Relaxed structures: AgInS2

In AgInS2, one S atom in 16 was replaced by O, Te or Bi. All runs used one cell of 32 atoms, in which the atoms and the lattice relaxed.

O substituting for S in AgInS2 (I-42d), 1 in 16, relaxed in HSE06:
32
Lattice="5.8646 5.9055 0.0174 5.8646 -5.9055 0.0174 -5.8984 0 -11.2185" pbc="T T T"
Ag -0.006 5.872 -11.185
S -1.555 1.437 -9.874
S 1.64 4.428 -9.869
S 1.474 -1.448 -9.841
S 4.328 1.523 -9.828
In 2.879 0.063 -8.462
Ag 0.008 2.969 -8.507
Ag -0.039 -2.915 -8.354
In -2.919 -0.006 -8.396
S 4.372 -1.365 -7.084
S 1.445 -4.518 -6.996
S 1.445 1.442 -6.996
S -1.482 -1.365 -6.908
Ag 2.929 -2.915 -5.639
In 5.809 -0.006 -5.596
In 0.011 0.063 -5.531
Ag 2.882 2.969 -5.486
S 1.416 -1.448 -4.152
S 4.426 -4.382 -4.147
S 7.115 -1.478 -4.106
S 4.445 1.437 -4.119
Ag 8.76 -0.034 -2.79
In 5.873 2.949 -2.779
In 5.697 -2.879 -2.633
Ag 3.026 -0.104 -2.636
O 4.394 -1.871 -1.387
S 1.438 1.585 -1.407
S 7.351 1.585 -1.368
S 4.394 4.352 -1.387
In 3.092 -2.879 -0.141
Ag 5.763 -0.104 -0.139
In 8.78 -2.956 0.022

O substituting for S in AgInS2 (I-42d), 1 in 16, relaxed in PBEsol:
32
Lattice="5.7494 5.7903 0.0068 5.7494 -5.7903 0.0068 -5.7626 0 -11.1821" pbc="T T T"
In 2.845 -2.899 -11.168
Ag 0.004 5.767 -11.156
S 1.384 -1.402 -9.857
S -1.446 1.392 -9.852
S 4.319 1.504 -9.803
S 1.555 4.338 -9.836
In 2.822 0.063 -8.461
Ag 0.008 2.904 -8.486
In -2.842 -0.009 -8.361
Ag -0.001 -2.833 -8.344
S 4.287 -1.404 -7.089
S 1.429 -4.368 -6.983
S 1.429 1.474 -6.983
S -1.429 -1.404 -6.876
Ag 2.859 -2.833 -5.622
In 5.7 -0.009 -5.605
In 0.036 0.063 -5.505
Ag 2.85 2.904 -5.48
S 4.288 -4.286 -4.156
S 7.052 -1.453 -4.123
S 1.474 -1.402 -4.109
S 4.305 1.392 -4.113
Ag 8.604 -0.023 -2.803
In 5.762 2.891 -2.79
In 5.61 -2.825 -2.648
Ag 3.033 -0.11 -2.567
O 4.31 -1.778 -1.392
S 1.428 1.478 -1.411
S 7.193 1.478 -1.372
S 4.31 4.321 -1.392
Ag 5.587 -0.11 -0.217
In 3.011 -2.825 -0.136

O substituting for S in AgInS2 (I-42d), 1 in 16, relaxed in r2SCAN:
32
Lattice="5.8289 5.8965 0.0117 5.8289 -5.8965 0.0117 -5.8517 0 -11.1652" pbc="T T T"
In 2.868 -2.947 -11.144
Ag 0.001 5.866 -11.141
S 1.428 -1.41 -9.85
S -1.507 1.433 -9.836
S 4.345 1.526 -9.776
S 1.631 4.429 -9.828
Ag 0.019 2.977 -8.481
In 2.853 0.065 -8.446
Ag 0.007 -2.878 -8.322
In -2.873 -0.004 -8.348
S 4.337 -1.387 -7.076
S 1.443 -4.497 -6.968
S 1.443 1.464 -6.968
S -1.451 -1.387 -6.86
Ag 2.879 -2.878 -5.614
In 5.759 -0.004 -5.588
In 0.033 0.065 -5.49
Ag 2.867 2.977 -5.455
S 4.369 -4.371 -4.149
S 7.084 -1.468 -4.096
S 1.458 -1.41 -4.086
S 4.393 1.433 -4.1
Ag 8.714 -0.031 -2.783
In 5.847 2.949 -2.781
In 5.68 -2.903 -2.641
Ag 3.133 -0.135 -2.512
O 4.369 -1.885 -1.385
S 1.453 1.544 -1.415
S 7.284 1.544 -1.356
S 4.369 4.36 -1.385
Ag 5.605 -0.135 -0.259
In 3.057 -2.903 -0.129

Te substituting for S in AgInS2 (I-42d), 1 in 16, relaxed in HSE06:
32
Lattice="5.9715 5.9387 -0.0137 5.9715 -5.9387 -0.0137 -5.9446 0 -11.4117" pbc="T T T"
In 2.928 2.927 -11.335
Ag 0.172 0.151 -11.2
S 1.646 -1.519 -9.953
S 4.374 1.434 -9.978
S -1.602 1.525 -9.933
S 1.531 4.443 -9.946
Ag 0.017 -3.017 -8.604
In -3.001 -0.005 -8.571
In 3.033 -0.052 -8.52
Ag 0.004 2.958 -8.488
S -1.482 -1.416 -7.215
S 1.51 -4.552 -7.144
S 4.501 -1.416 -7.073
S 1.51 1.343 -7.144
In -0.014 -0.052 -5.769
Ag 3.015 2.958 -5.801
Ag 3.002 -3.017 -5.685
In 6.021 -0.005 -5.718
S 7.46 -1.496 -4.356
S 4.621 1.525 -4.356
S 4.617 -4.505 -4.324
S 1.373 -1.519 -4.335
Ag 2.847 0.151 -3.089
In 6.063 -3.011 -2.968
Ag 8.97 0.017 -2.874
In 5.974 2.974 -2.86
Te 4.482 -1.373 -1.438
S 1.5 1.572 -1.429
S 7.464 1.572 -1.448
S 4.482 4.356 -1.438
Ag 5.965 -5.921 -0.017
In 2.99 2.974 -0.017

Te substituting for S in AgInS2 (I-42d), 1 in 16, relaxed in PBEsol:
32
Lattice="5.8564 5.8291 -0.0108 5.8564 -5.8291 -0.0108 -5.8356 0 -11.3955" pbc="T T T"
In 2.878 2.866 -11.316
Ag 0.176 0.175 -11.165
S 4.353 1.395 -9.962
S 1.544 -1.489 -9.929
S -1.52 1.514 -9.91
S 1.438 4.356 -9.935
Ag 0.014 -2.974 -8.589
In -2.949 -0.008 -8.564
In 2.975 -0.055 -8.5
Ag 0.005 2.907 -8.47
S -1.456 -1.455 -7.214
S 1.477 -4.411 -7.132
S 1.477 1.379 -7.132
S 4.41 -1.455 -7.049
In -0.021 -0.055 -5.763
Ag 2.949 2.907 -5.793
Ag 2.94 -2.974 -5.674
In 5.904 -0.008 -5.7
S 4.475 1.514 -4.353
S 4.457 -4.434 -4.312
S 1.41 -1.489 -4.334
S 7.373 -1.473 -4.339
Ag 2.779 0.175 -3.098
In 5.933 -2.963 -2.958
Ag 8.79 0.006 -2.865
In 5.865 2.925 -2.849
Te 4.395 -1.284 -1.434
S 1.461 1.482 -1.421
S 7.329 1.482 -1.447
S 4.395 4.342 -1.434
Ag 5.857 -5.823 -0.014
In 8.781 -2.904 -0.03

Te substituting for S in AgInS2 (I-42d), 1 in 16, relaxed in r2SCAN:
32
Lattice="5.9562 5.9168 -0.0139 5.9562 -5.9168 -0.0139 -5.9289 0 -11.3878" pbc="T T T"
In 2.926 2.918 -11.316
Ag 0.179 0.171 -11.14
S 4.38 1.42 -9.962
S 1.622 -1.518 -9.927
S -1.585 1.532 -9.902
S 1.504 4.422 -9.927
Ag 0.016 -3.02 -8.593
In -2.999 -0.007 -8.557
In 3.03 -0.059 -8.498
Ag 0.009 2.946 -8.459
S -1.478 -1.435 -7.212
S 1.506 -4.517 -7.13
S 1.506 1.351 -7.13
S 4.49 -1.435 -7.047
In -0.018 -0.059 -5.761
Ag 3.003 2.946 -5.8
Ag 2.996 -3.02 -5.666
In 6.011 -0.007 -5.702
S 4.597 1.532 -4.357
S 4.588 -4.497 -4.311
S 1.39 -1.518 -4.332
S 7.465 -1.495 -4.345
Ag 2.833 0.171 -3.119
In 6.042 -2.999 -2.957
Ag 8.94 0.02 -2.866
In 5.961 2.967 -2.85
Te 4.471 -1.334 -1.436
S 1.497 1.545 -1.427
S 7.444 1.545 -1.444
S 4.471 4.365 -1.436
Ag 5.957 -5.897 -0.019
In 2.98 2.967 -0.021

Bi substituting for S in AgInS2 (I-42d), 1 in 16, spin-polarized, relaxed in HSE06:
32
Lattice="5.9812 5.91 -0.043 5.9812 -5.91 -0.043 -5.8968 0 -11.4304" pbc="T T T"
In -2.894 -2.92 -11.396
Ag 0.1 5.901 -11.441
Ag 0.348 0.362 -11.066
S 4.418 1.382 -10.051
S 1.667 -1.536 -10.031
S 1.558 4.357 -9.964
S -1.613 1.503 -9.94
Ag 0.048 -3.048 -8.663
In -3 -0.059 -8.574
In 3.081 -0.079 -8.579
Ag 0.033 2.908 -8.503
S 1.548 -4.548 -7.182
S -1.431 -1.448 -7.248
S 1.548 1.289 -7.182
S 4.528 -1.448 -7.115
Ag 3.064 2.908 -5.86
In 0.016 -0.079 -5.784
In 6.097 -0.059 -5.789
Ag 3.048 -3.048 -5.7
S 4.659 -4.528 -4.355
S 7.52 -1.553 -4.442
S 4.709 1.503 -4.423
S 1.429 -1.536 -4.332
Ag 2.748 0.362 -3.297
In 5.99 -2.92 -2.967
Ag 8.978 -0.009 -2.965
In 6.017 2.946 -2.868
Bi 4.496 -1.053 -1.466
S 1.471 1.553 -1.453
S 7.522 1.553 -1.48
S 4.496 4.313 -1.466
In 2.976 2.946 -0.065

Bi substituting for S in AgInS2 (I-42d), 1 in 16, spin-polarized, relaxed in PBEsol:
32
Lattice="5.8817 5.7721 -0.0364 5.8817 -5.7721 -0.0364 -5.8113 0 -11.4266" pbc="T T T"
In -2.822 -2.818 -11.399
Ag 0.099 5.752 -11.436
Ag 0.357 0.383 -11.046
S 4.399 1.342 -10.054
S 1.559 -1.507 -10.005
S 1.457 4.242 -9.963
S -1.567 1.468 -9.938
Ag 0.028 -2.989 -8.65
In -2.973 -0.076 -8.563
In 3.029 -0.082 -8.569
Ag 0.018 2.798 -8.523
S 1.514 -4.378 -7.173
S -1.426 -1.492 -7.234
S 1.514 1.314 -7.173
S 4.454 -1.492 -7.113
In -0.001 -0.082 -5.777
In 6.002 -0.076 -5.784
Ag 3.011 2.798 -5.823
Ag 3.001 -2.989 -5.697
S 7.453 -1.53 -4.421
S 4.596 1.468 -4.408
S 4.511 -4.43 -4.33
S 1.47 -1.507 -4.342
Ag 2.672 0.383 -3.301
In 5.851 -2.818 -2.948
Ag 8.812 -0.02 -2.947
In 5.933 2.888 -2.846
Bi 4.42 -0.887 -1.46
S 1.412 1.467 -1.457
S 7.428 1.467 -1.463
S 4.42 4.284 -1.46
In 8.789 -2.884 -0.111

Bi substituting for S in AgInS2 (I-42d), 1 in 16, spin-polarized, relaxed in r2SCAN:
32
Lattice="5.9755 5.8728 -0.046 5.9755 -5.8728 -0.046 -5.8851 0 -11.4046" pbc="T T T"
In -2.864 -2.882 -11.382
Ag -5.857 -0.006 -11.373
Ag 0.35 0.397 -11.008
S 1.642 -1.528 -10.013
S 4.435 1.362 -10.042
S -1.616 1.505 -9.909
S 1.537 4.314 -9.947
Ag 0.052 -3.041 -8.658
In -3.005 -0.07 -8.552
In 3.087 -0.09 -8.564
Ag 0.038 2.866 -8.49
S 1.55 -4.5 -7.168
S -1.429 -1.472 -7.238
S 1.55 1.285 -7.168
S 4.53 -1.472 -7.099
In 0.013 -0.09 -5.772
In 6.106 -0.07 -5.785
Ag 3.062 2.866 -5.846
Ag 3.049 -3.041 -5.678
S 7.539 -1.558 -4.436
S 4.717 1.505 -4.427
S 4.641 -4.511 -4.34
S 1.459 -1.528 -4.323
Ag 2.751 0.397 -3.328
In 5.964 -2.882 -2.954
Ag 8.958 -0.006 -2.964
In 6.027 2.935 -2.853
Bi 4.493 -0.977 -1.466
S 1.458 1.523 -1.462
S 7.527 1.523 -1.469
S 4.493 4.309 -1.466
In 2.959 2.935 -0.078
